Relaxed structures: In2GaAs2Sb

In In2GaAs2Sb, every As atom was replaced by N or P. Each began in the structure of In2GaAs2Sb, and the atoms and the lattice relaxed within its symmetry.

In2GaAs2Sb (P3m1), relaxed in LDA (SIESTA):
{"group": "P3m1", "cell": {"a": 4.291, "c": 10.567}, "sites": [["As", "1b", "1/3", "2/3", 0.6492], ["As", "1c", "2/3", "1/3", 0.3515], ["Ga", "1b", "1/3", "2/3", 0.4168], ["In", "1a", 0, 0, 0.7324], ["In", "1c", "2/3", "1/3", 0.1036], ["Sb", "1a", 0, 0, 0.9964]]}

In2GaN2Sb (P3m1), unstable to distortion according to a learned potential, relaxed in LDA (SIESTA):
{"group": "P3m1", "cell": {"a": 3.278, "c": 11.749}, "sites": [["Ga", "1b", "1/3", "2/3", 0.4428], ["In", "1a", 0, 0, 0.6814], ["In", "1c", "2/3", "1/3", 0.2046], ["N", "1b", "1/3", "2/3", 0.6055], ["N", "1c", "2/3", "1/3", 0.3924], ["Sb", "1a", 0, 0, 0.9233]]}

In2GaP2Sb (P3m1), relaxed in LDA (SIESTA):
{"group": "P3m1", "cell": {"a": 4.182, "c": 10.357}, "sites": [["Ga", "1b", "1/3", "2/3", 0.4174], ["In", "1a", 0, 0, 0.7252], ["In", "1c", "2/3", "1/3", 0.1121], ["P", "1b", "1/3", "2/3", 0.6457], ["P", "1c", "2/3", "1/3", 0.3555], ["Sb", "1a", 0, 0, 0.9942]]}

In2GaP2Sb (P3m1), held on the lattice of In2GaAs2Sb, relaxed in PBEsol (VASP):
{"group": "P3m1", "cell": {"a": 4.308, "c": 10.619}, "sites": [["Ga", "1b", "1/3", "2/3", 0.4185], ["In", "1a", 0, 0, 0.7244], ["In", "1c", "2/3", "1/3", 0.1114], ["P", "1b", "1/3", "2/3", 0.6455], ["P", "1c", "2/3", "1/3", 0.3544], ["Sb", "1a", 0, 0, 0.9958]]}

In2GaP2Sb (P3m1), held on the lattice of In2GaAs2Sb, relaxed in LDA (SIESTA):
{"group": "P3m1", "cell": {"a": 4.292, "c": 10.562}, "sites": [["Ga", "1b", "1/3", "2/3", 0.4182], ["In", "1a", 0, 0, 0.7254], ["In", "1c", "2/3", "1/3", 0.1104], ["P", "1b", "1/3", "2/3", 0.6462], ["P", "1c", "2/3", "1/3", 0.3539], ["Sb", "1a", 0, 0, 0.996]]}
